Relaxed structures: AgZn

In AgZn, every Ag atom was replaced by Li, Al, Ga or Hg. Each began in the structure of AgZn, and the atoms and the lattice relaxed within its symmetry.

LiZn (P4/mmm), relaxed in LDA (VASP):
{"group": "P4/mmm", "cell": {"a": 2.983, "c": 2.954}, "sites": [["Li", "1d", 0.5, 0.5, 0.5], ["Zn", "1a", 0, 0, 0]]}

AlZn (P4/mmm), unstable to distortion according to a learned potential, relaxed in LDA (VASP):
{"group": "P4/mmm", "cell": {"a": 3.438, "c": 2.593}, "sites": [["Al", "1d", 0.5, 0.5, 0.5], ["Zn", "1a", 0, 0, 0]]}

GaZn (P4/mmm), unstable to distortion according to a learned potential, relaxed in LDA (VASP):
{"group": "P4/mmm", "cell": {"a": 3.528, "c": 2.522}, "sites": [["Ga", "1d", 0.5, 0.5, 0.5], ["Zn", "1a", 0, 0, 0]]}

GaZn (P4/mmm), held on the lattice of AgZn, relaxed in LDA (VASP):
{"group": "P4/mmm", "cell": {"a": 3.118, "c": 3.009}, "sites": [["Ga", "1d", 0.5, 0.5, 0.5], ["Zn", "1a", 0, 0, 0]]}
